Computed properties of Ru2CoNiAl4 (Immm)

This crystal was built from Ru2CoNiAl4 (P4/mmm; itself made from RuNiAl2 by substitution) by rearranging the Co and Ru atoms into a pattern of space group Immm.

Structure relaxed by r2SCAN in the program VASP. Also run on that structure: the hybrid HSE06 (VASP). Relaxed separately: PBEsol (VASP).

Computing times, on virtual CPUs of a shared Intel Xeon server
Method | k-points | One run
r2SCAN (VASP) | 6×6×6 | not given
r2SCAN (GPAW) | 6×6×6 | 18 min on 8 CPUs
PBEsol (VASP) | 6×6×6 | not given
SCAN (VASP) | 6×6×6 | not given
HSE06 (VASP) | 6×6×6 | not given
One run is the wall time to compute the 16-atom cell from scratch, at fixed geometry with those k-points, plus any analysis of its bands, orbitals and charges, which differs between methods. HSE06 (VASP) takes its exact exchange from every second k-point along each axis.

The properties listed below are for a state with no moment on Co or Ni. HSE06 tends to make a metal's bands too wide and its moments too large, so a GGA is often nearer to measurement. The density of states is a broadened average over interpolated bands, and can be 20% or more from the value at the Fermi level itself.

The crystal is orthorhombic (Immm). Its primitive cell in POSCAR format:
Ru2CoNiAl4
1.0
-4.0947 4.0947 0
-4.1324 -4.1324 0
4.1136 0.0189 5.8701
Al Co Ru Ni
8 2 4 2
Direct
0.3675 0.8704 0.2439
0.8763 0.3734 0.2439
0.6325 0.1296 0.7561
0.1237 0.6266 0.7561
0.1237 0.1296 0.7561
0.6325 0.6266 0.7561
0.8763 0.8704 0.2439
0.3675 0.3734 0.2439
0 0 0
0 0.5 0
0.5 0.5 0
0.2471 0.2471 0.4941
0.7529 0.7529 0.5059
0.5 0 0
0.2501 0.7501 0.5003
0.7499 0.2499 0.4997

Method | Formation energy (eV/atom) | Volume per atom (Å³) | Density of states within 0.4 eV of E_F (states/eV per atom)
r2SCAN | −0.722 | 12.42 | 0.33
HSE06 | n/a | n/a | 0.18
PBEsol | −0.679 | 12.38 | 0.41

It has no band gap in r2SCAN, and the states at the Fermi level are mainly Ru d, Co d and Ni d. It has none in HSE06 either. VdW-DF2 in the program VASP disagrees on the volume per atom, giving 13.36 Å³.

At 0 K, the machine-learned potential SevenNet-0 finds no imaginary vibration in a supercell of 64 atoms. In r2SCAN another ordering, of space group P4/mmm, lies 6 meV/atom lower.